IrAuCd4Al2 (R3m)

This crystal was modelled from IrAgCd4In2 (R3m; itself made from Li2PtIn by substitution) by replacing In by Al, then replacing Ag by Au.

VASP relaxed the cell in PBEsol, with PBE PAW potentials (Al, Cd, Ir, Au), a 500 eV cutoff, Gaussian smearing of 0.1 eV. A copy was also relaxed with the machine-learned potential SevenNet-l3i5.

Computing times, on virtual CPUs of a shared server
Method | k-points | One run
PBEsol (VASP) | 9×9×9 | 3 min on 2 CPUs
r2SCAN (VASP) | 9×9×9 | 5.4 min on 4 CPUs
SevenNet-l3i5 | n/a | under 1 s on 1 CPU
One run is the wall time to compute the 8-atom cell from scratch, at fixed geometry with those k-points, plus any analysis of its bands, orbitals and charges, which differs between methods.

A machine-learned potential finds that this structure, once disturbed, distorts and gains at least 50 meV per atom. The density of states is a broadened average over interpolated bands, and can be 20% or more from the value at the Fermi level itself. The k-mesh alone can make changes of about 3% in the density of states, so its trend here is hardly resolved.

Property | Method and value
Formation energy (eV/atom) | PBEsol gives −0.059, SevenNet-l3i5 gives −0.127
Volume per atom (Å³) | PBEsol gives 19.30, SevenNet-l3i5 gives 20.46
Density of states at E_F (states/eV per atom) | PBEsol gives 0.36

It has no band gap in PBEsol.

At 0 K, SevenNet-l3i5 finds almost no stiffness against one strain.

Trigonal, R3m (No. 160, hexagonal axes), with a = 4.360 Å, c = 28.133 Å
Au 3a (0, 0, 0.9965)
Cd 3a (0, 0, 0.7638), 3a (0, 0, 0.3817), 3a (0, 0, 0.2827), 3a (0, 0, 0.8701)
Al 3a (0, 0, 0.1477), 3a (0, 0, 0.5740)
Ir 3a (0, 0, 0.4834)